Crystal record: VRh2Pd (P4/mmm)

This crystal was modelled from VRh2Pt (P4/mmm) by replacing Pt by Pd.

How was it computed?
The geometry is from r2SCAN (500 eV cutoff) under symmetry constraints. Values from PBEsol follow a separate relaxation.

Computing times, on virtual CPUs of a shared AMD EPYC server
Method | k-points | One run
r2SCAN | 10×10×10 | 33 s on 1 CPU
PBEsol | 10×10×10 | 26 s on 1 CPU
HSEsol | 8×8×8 | 29 s on 4 CPUs
One run is the wall time to compute the 4-atom cell from scratch, at fixed geometry with those k-points, plus any analysis of its bands, orbitals and charges, which differs between methods.

The plasma energy is the unscreened one, from the bands' slopes on the Fermi surface, which was sampled on a fine grid of its own, and not on the k-mesh. It is not the plasmon's energy, which is shifted by transitions between bands. Among metals that have been measured, Drude fits to optical data mostly come within 10% of such values for simple and noble metals. They are up to about 40% lower for transition metals and their compounds, and lower still for strongly correlated ones. The mean over directions is a root mean square. The resistivity is only the part that phonons cause in a perfect, ordered crystal, by the Boltzmann equation with harmonic phonons and no thermal expansion. In tests, half of 74 compounds measured 1.1 to 2 times r2SCAN's value, or 1.2 to 2.1 times PBEsol's, in part from their defects. A quarter measured more, carbides often several times as much, and a few about a third less than was computed. The mean over directions is the inverse of the mean conductivity, and is near a polycrystal's value.

Where are the atoms?
The crystal is tetragonal (P4/mmm). Its primitive cell in JSON:
{"lattice_angstrom": [[3.8422, 0.0, 0.0], [0.0, 3.8422, 0.0], [0.0, 0.0, 3.7143]], "species": ["V", "Rh", "Rh", "Pd"], "fractional": [[0.0, 0.0, 0.0], [0.0, 0.5, 0.5], [0.5, 0.0, 0.5], [0.5, 0.5, 0.0]]}

What does the calculation predict?
Method | Formation energy (eV/atom) | Volume per atom (Å³) | Resistivity from phonons at 300 K (mean over directions), in μΩ cm | Drude plasma energy (mean over directions), in eV
r2SCAN | −0.298 | 13.71 | 26.4 | 4.82
PBEsol | −0.300 | 13.49 | 23.7 | 4.79

It has no band gap in r2SCAN, and the states at the Fermi level are mainly Rh d and V d. It has none in HSEsol either.

What is known of its stability?
At 0 K, r2SCAN finds no imaginary vibration in a supercell of 256 atoms.